Relaxed structures from a DFT study of Ti on Sn's site in SnO2 (P42/mnm); neutral

They can include metastable forms, forms that only their symmetry keeps from distorting, and reference structures, such as a clean host or a free molecule. Many lattices were held, and may come from another functional.

A supercell with the defect (48 O, 23 Sn and 1 Ti atoms), relaxed in r2SCAN:
72
Lattice="9.5296 0 0 0 9.5296 0 0 0 9.6208" pbc="T T T"
Ti 0 0 0
Sn 4.765 0 0
O 1.416 1.416 0
O 6.206 1.468 0
O 3.299 3.299 0
O 8.061 3.324 0
Sn 0 4.765 0
Sn 4.765 4.765 0
O 1.468 6.206 0
O 6.231 6.231 0
O 3.324 8.062 0
O 8.114 8.114 0
O 8.628 0.902 1.526
O 0.902 8.628 1.527
O 3.83 0.917 1.602
Sn 2.367 2.367 1.593
Sn 7.159 2.371 1.596
O 0.917 3.83 1.602
O 5.693 3.836 1.603
O 3.836 5.693 1.603
O 8.612 5.699 1.602
Sn 2.371 7.159 1.595
Sn 7.163 7.163 1.593
O 5.699 8.613 1.602
Sn 0 0 3.184
Sn 4.765 0 3.205
O 6.235 1.447 3.202
O 1.451 1.451 3.204
O 3.302 3.302 3.199
O 8.083 3.294 3.202
Sn 0 4.765 3.205
Sn 4.765 4.765 3.202
O 1.447 6.235 3.202
O 6.228 6.228 3.199
O 3.295 8.082 3.202
O 8.079 8.079 3.204
O 3.843 0.928 4.81
O 8.609 0.921 4.811
Sn 2.384 2.384 4.81
Sn 7.152 2.377 4.811
O 0.928 3.843 4.811
O 5.692 3.838 4.811
O 3.838 5.692 4.81
O 8.601 5.686 4.81
Sn 7.146 7.146 4.811
Sn 2.377 7.152 4.81
O 0.921 8.609 4.81
O 5.686 8.602 4.811
Sn 0 0 6.436
Sn 4.765 0 6.416
O 6.235 1.447 6.419
O 1.451 1.451 6.417
O 3.301 3.302 6.422
O 8.082 3.295 6.419
Sn 0 4.765 6.416
Sn 4.765 4.765 6.419
O 1.446 6.235 6.419
O 6.228 6.228 6.422
O 3.294 8.083 6.419
O 8.079 8.079 6.417
O 3.83 0.917 8.019
Sn 2.367 2.367 8.028
Sn 7.159 2.371 8.026
O 0.917 3.83 8.019
O 5.693 3.836 8.018
O 3.836 5.693 8.018
O 8.613 5.699 8.019
Sn 2.371 7.159 8.025
Sn 7.163 7.163 8.028
O 5.699 8.613 8.019
O 8.628 0.902 8.094
O 0.902 8.628 8.095

A supercell with the defect (128 O, 63 Sn and 1 Ti atoms), relaxed in r2SCAN:
192
Lattice="-9.5296 -9.5296 0 9.5296 -9.5296 0 0 -9.5296 12.8278" pbc="T T T"
O -1.469 -15.733 0
Sn -0.003 -14.291 0
O -3.306 -12.836 0
O 1.457 -12.837 0
O -6.204 -10.998 0
O -1.457 -10.986 0
O 3.306 -10.986 0
Sn -4.761 -9.533 0
Sn 0 -9.53 0
Sn 4.761 -9.526 0
O -8.113 -8.113 0
O -3.306 -8.073 0
O 1.457 -8.073 0
O 6.204 -8.061 0
O -6.229 -6.229 0
O -1.457 -6.223 0
O 3.306 -6.223 0
Sn -4.765 -4.765 0
Sn 0.003 -4.769 0
Sn 4.765 -4.765 0
O -3.3 -3.301 0
O 1.469 -3.326 0
O -1.417 -1.417 0
Ti 0 0 0
O -0.904 -18.156 1.52
O -8.626 -10.434 1.519
Sn -2.373 -16.686 1.594
Sn 2.368 -16.692 1.59
O -3.837 -15.223 1.604
O 0.92 -15.225 1.599
O -5.692 -13.366 1.604
O -0.922 -13.364 1.606
O 3.84 -13.369 1.601
Sn -7.157 -11.902 1.594
Sn -2.382 -11.911 1.605
Sn 2.381 -11.911 1.604
Sn 7.162 -11.897 1.59
O -3.835 -10.452 1.606
O 0.924 -10.454 1.607
O 5.695 -10.45 1.599
O -5.694 -8.609 1.599
O -0.924 -8.605 1.606
O 3.835 -8.607 1.606
Sn -2.381 -7.148 1.604
Sn 2.382 -7.148 1.605
O -3.84 -5.69 1.601
O 0.922 -5.695 1.606
O -0.92 -3.835 1.599
Sn 0 -19.059 3.168
O -3.295 -17.613 3.198
O 1.451 -17.609 3.196
O -1.447 -15.764 3.198
O 3.302 -15.757 3.196
Sn -4.765 -14.294 3.202
Sn 0.001 -14.296 3.205
Sn 4.765 -14.294 3.205
O -8.083 -12.825 3.198
O -3.306 -12.837 3.209
O 1.459 -12.838 3.208
O 6.227 -12.832 3.196
O -6.235 -10.976 3.198
O -1.457 -10.986 3.211
O 3.308 -10.987 3.208
O 8.079 -10.98 3.196
Sn -4.766 -9.528 3.205
Sn 0 -9.529 3.214
Sn 4.766 -9.531 3.205
O -3.308 -8.072 3.208
O 1.457 -8.073 3.211
O -1.458 -6.221 3.208
O 3.306 -6.223 3.209
Sn -0.001 -4.763 3.205
O 0.923 -19.982 4.789
O -0.923 -18.136 4.789
O 3.839 -18.133 4.809
Sn -2.38 -16.68 4.805
Sn 2.383 -16.676 4.804
O -3.838 -15.221 4.807
O 0.925 -15.221 4.809
O 5.689 -15.219 4.81
O -5.691 -13.367 4.807
O -0.926 -13.372 4.81
O 3.84 -13.369 4.81
O 8.604 -13.368 4.809
Sn -7.15 -11.909 4.805
Sn -2.382 -11.912 4.813
Sn 2.382 -11.911 4.813
Sn 7.146 -11.913 4.803
O -3.843 -10.456 4.81
O 0.924 -10.454 4.82
O 5.691 -10.455 4.809
O -0.924 -8.605 4.82
O 3.843 -8.603 4.81
Sn -2.382 -7.148 4.813
Sn 2.382 -7.147 4.813
O 0.926 -5.687 4.81
O -1.458 -20.517 6.407
Sn 0 -19.059 6.397
O -3.306 -17.603 6.41
O 1.458 -17.602 6.407
O -6.222 -15.751 6.417
O -1.456 -15.753 6.41
O 3.307 -15.751 6.411
Sn -4.765 -14.294 6.412
Sn 0 -14.294 6.414
Sn 4.765 -14.294 6.416
O -8.073 -12.836 6.41
O -3.307 -12.837 6.416
O 1.456 -12.836 6.418
O 6.222 -12.838 6.411
O -6.224 -10.985 6.41
O -1.458 -10.987 6.421
O 3.306 -10.985 6.417
Sn -4.765 -9.53 6.414
Sn 0 -9.529 6.431
Sn 4.765 -9.53 6.414
O -3.306 -8.074 6.417
O 1.458 -8.072 6.421
O -1.456 -6.223 6.418
Sn 0 -4.765 6.414
O -0.926 -22.902 8.018
Sn -2.382 -21.441 8.014
Sn 2.382 -21.441 8.015
O -3.843 -19.986 8.018
O 0.924 -19.984 8.008
O -5.691 -18.133 8.019
O -0.924 -18.135 8.008
O 3.843 -18.133 8.018
Sn -7.146 -16.676 8.024
Sn -2.382 -16.677 8.015
Sn 2.382 -16.677 8.014
Sn 7.15 -16.679 8.023
O -8.604 -15.221 8.019
O -3.84 -15.219 8.018
O 0.926 -15.217 8.018
O 5.691 -15.221 8.021
O -5.689 -13.369 8.018
O -0.925 -13.368 8.019
O 3.838 -13.367 8.021
Sn -2.383 -11.912 8.024
Sn 2.38 -11.909 8.023
O -3.839 -10.455 8.019
O 0.923 -10.452 8.039
O -0.923 -8.606 8.039
Sn 0.001 -23.825 9.623
O -3.306 -22.366 9.619
O 1.458 -22.368 9.62
O -1.457 -20.516 9.617
O 3.308 -20.517 9.62
Sn -4.766 -19.058 9.623
Sn 0 -19.059 9.614
Sn 4.766 -19.06 9.623
O -8.078 -17.608 9.632
O -3.308 -17.601 9.62
O 1.457 -17.603 9.617
O 6.235 -17.613 9.63
O -6.227 -15.757 9.632
O -1.458 -15.75 9.62
O 3.306 -15.752 9.619
O 8.083 -15.764 9.63
Sn -4.765 -14.294 9.623
Sn -0.001 -14.293 9.623
Sn 4.765 -14.294 9.625
O -3.302 -12.832 9.632
O 1.447 -12.825 9.63
O -1.451 -10.98 9.631
O 3.295 -10.976 9.63
Sn 0 -9.529 9.659
O 0.92 -24.754 11.229
O -0.922 -22.894 11.222
O 3.84 -22.898 11.227
Sn -2.382 -21.441 11.223
Sn 2.381 -21.441 11.224
O -3.835 -19.981 11.222
O 0.924 -19.984 11.221
O 5.694 -19.979 11.229
O -5.695 -18.139 11.229
O -0.924 -18.134 11.221
O 3.835 -18.137 11.222
Sn -7.162 -16.692 11.238
Sn -2.381 -16.678 11.224
Sn 2.382 -16.677 11.223
Sn 7.157 -16.686 11.234
O -3.84 -15.22 11.227
O 0.922 -15.224 11.222
O 5.693 -15.223 11.223
O -0.92 -13.364 11.229
O 3.837 -13.366 11.223
Sn -2.368 -11.897 11.238
Sn 2.373 -11.902 11.234
O 8.626 -18.155 11.308
O 0.904 -10.433 11.308

A supercell with the defect (48 O, 23 Sn and 1 Ti atoms), relaxed in HSE06:
72
Lattice="9.5124 0 0 0 9.5124 0 0 0 9.5805" pbc="T T T"
Ti 0 0 0
Sn 4.756 0 0
O 1.413 1.413 0
O 6.197 1.465 0
O 3.29 3.29 0
O 8.047 3.315 0
Sn 0 4.756 0
Sn 4.756 4.756 0
O 1.465 6.197 0
O 6.222 6.222 0
O 3.315 8.047 0
O 8.1 8.1 0
O 8.614 0.899 1.519
O 0.899 8.614 1.52
O 3.825 0.915 1.595
Sn 2.361 2.361 1.586
Sn 7.147 2.366 1.589
O 0.914 3.825 1.595
O 5.682 3.831 1.596
O 3.831 5.682 1.595
O 8.598 5.688 1.595
Sn 2.366 7.146 1.589
Sn 7.151 7.151 1.586
O 5.688 8.598 1.595
Sn 0 0 3.171
Sn 4.756 0 3.191
O 1.449 1.449 3.191
O 6.225 1.445 3.188
O 3.295 3.294 3.186
O 8.067 3.287 3.188
Sn 0 4.756 3.191
Sn 4.756 4.756 3.189
O 1.446 6.225 3.188
O 6.218 6.218 3.186
O 3.288 8.067 3.188
O 8.063 8.063 3.191
O 3.837 0.925 4.79
O 8.594 0.919 4.79
Sn 2.38 2.38 4.79
Sn 7.139 2.373 4.79
O 0.925 3.837 4.79
O 5.681 3.832 4.79
O 3.832 5.681 4.79
O 8.587 5.675 4.79
Sn 2.373 7.139 4.79
Sn 7.133 7.133 4.79
O 0.919 8.594 4.79
O 5.675 8.587 4.79
Sn 0 0 6.409
Sn 4.756 0 6.389
O 1.449 1.449 6.389
O 6.225 1.446 6.393
O 3.295 3.295 6.395
O 8.067 3.288 6.393
Sn 0 4.756 6.389
Sn 4.756 4.756 6.392
O 1.446 6.225 6.393
O 6.218 6.218 6.395
O 3.287 8.067 6.393
O 8.063 8.063 6.389
O 3.825 0.914 7.985
Sn 2.362 2.361 7.994
Sn 7.146 2.366 7.992
O 0.915 3.825 7.985
O 5.682 3.831 7.985
O 3.831 5.682 7.985
O 8.598 5.688 7.985
Sn 2.366 7.147 7.992
Sn 7.151 7.151 7.994
O 5.688 8.598 7.985
O 8.614 0.899 8.061
O 0.899 8.614 8.062

A supercell with the defect (48 O, 23 Sn and 1 Ti atoms), relaxed in PBEsol:
72
Lattice="9.5435 0 0 0 9.5435 0 0 0 9.6478" pbc="T T T"
Ti 0 0 0
Sn 4.772 0 0
O 1.417 1.417 0
O 6.215 1.474 0
O 3.302 3.302 0
O 8.07 3.329 0
Sn 0 4.772 0
Sn 4.772 4.772 0
O 1.474 6.215 0
O 6.242 6.242 0
O 3.329 8.07 0
O 8.127 8.127 0
O 8.645 0.899 1.521
O 0.899 8.645 1.522
O 3.836 0.915 1.606
Sn 2.369 2.369 1.595
Sn 7.171 2.372 1.6
O 0.915 3.836 1.606
O 5.7 3.843 1.607
O 3.843 5.7 1.607
O 8.629 5.707 1.606
Sn 2.373 7.171 1.6
Sn 7.175 7.175 1.595
O 5.707 8.629 1.606
Sn 0 0 3.192
Sn 4.772 0 3.214
O 6.248 1.449 3.21
O 1.454 1.454 3.212
O 3.304 3.303 3.207
O 8.094 3.296 3.21
Sn 0 4.772 3.214
Sn 4.772 4.772 3.211
O 1.45 6.247 3.21
O 6.24 6.24 3.207
O 3.296 8.094 3.21
O 8.089 8.09 3.212
O 3.851 0.928 4.824
O 8.623 0.92 4.824
Sn 2.388 2.388 4.824
Sn 7.163 2.381 4.824
O 5.698 3.845 4.824
O 0.928 3.851 4.824
O 3.845 5.698 4.824
O 8.615 5.692 4.824
Sn 2.381 7.163 4.824
Sn 7.156 7.156 4.824
O 0.92 8.623 4.824
O 5.692 8.615 4.824
Sn 4.772 0 6.434
O 6.247 1.45 6.438
O 1.454 1.454 6.436
O 3.303 3.304 6.441
O 8.094 3.296 6.438
Sn 0 4.772 6.434
Sn 4.772 4.772 6.437
O 1.449 6.248 6.437
O 6.24 6.24 6.441
O 3.296 8.094 6.437
O 8.09 8.089 6.436
Sn 0 0 6.456
O 3.836 0.915 8.041
Sn 7.171 2.373 8.048
O 0.915 3.836 8.041
O 5.7 3.843 8.041
O 3.843 5.7 8.041
O 8.629 5.707 8.041
Sn 2.372 7.171 8.048
O 5.707 8.629 8.041
O 8.645 0.899 8.126
Sn 2.369 2.369 8.053
Sn 7.175 7.175 8.053
O 0.899 8.645 8.127
